Relaxed structures: NiCo2S4

In NiCo2S4, one Ni atom in 4 was replaced by Cr, Pt or Au. All runs used one cell of 28 atoms, in which the atoms and the lattice relaxed.

Cr substituting for Ni in NiCo2S4 (I41/amd), 1 in 4, spin-polarized, relaxed in PBEsol (VASP):
{"group": "P-4m2", "cell": {"a": 6.526, "c": 9.26}, "sites": [["Co", "4j", 0, 0.2505, 0.8796], ["Co", "4k", 0.2548, 0.5, 0.6269], ["Cr", "1d", 0, 0, 0.5], ["Ni", "1b", 0.5, 0.5, 0], ["Ni", "2g", 0, 0.5, 0.2507], ["S", "4j", 0, 0.2324, 0.1158], ["S", "4j", 0, 0.2695, 0.638], ["S", "4k", 0.2318, 0.5, 0.8675], ["S", "4k", 0.2698, 0.5, 0.3852]]}

Pt substituting for Ni in NiCo2S4 (I41/amd), 1 in 4, relaxed in PBEsol (VASP):
{"group": "P-4m2", "cell": {"a": 6.544, "c": 9.255}, "sites": [["Co", "4j", 0, 0.2507, 0.8786], ["Co", "4k", 0.255, 0.5, 0.6265], ["Ni", "1b", 0.5, 0.5, 0], ["Ni", "2g", 0, 0.5, 0.2511], ["Pt", "1d", 0, 0, 0.5], ["S", "4j", 0, 0.2309, 0.1173], ["S", "4j", 0, 0.2805, 0.642], ["S", "4k", 0.232, 0.5, 0.8679], ["S", "4k", 0.2676, 0.5, 0.3854]]}

Au substituting for Ni in NiCo2S4 (I41/amd), 1 in 4, relaxed in PBEsol (VASP):
{"group": "P-4m2", "cell": {"a": 6.573, "c": 9.284}, "sites": [["Au", "1d", 0, 0, 0.5], ["Co", "4j", 0, 0.2517, 0.8804], ["Co", "4k", 0.2553, 0.5, 0.6284], ["Ni", "1b", 0.5, 0.5, 0], ["Ni", "2g", 0, 0.5, 0.2521], ["S", "4j", 0, 0.2304, 0.1184], ["S", "4j", 0, 0.2877, 0.6472], ["S", "4k", 0.2319, 0.5, 0.8702], ["S", "4k", 0.2684, 0.5, 0.3862]]}
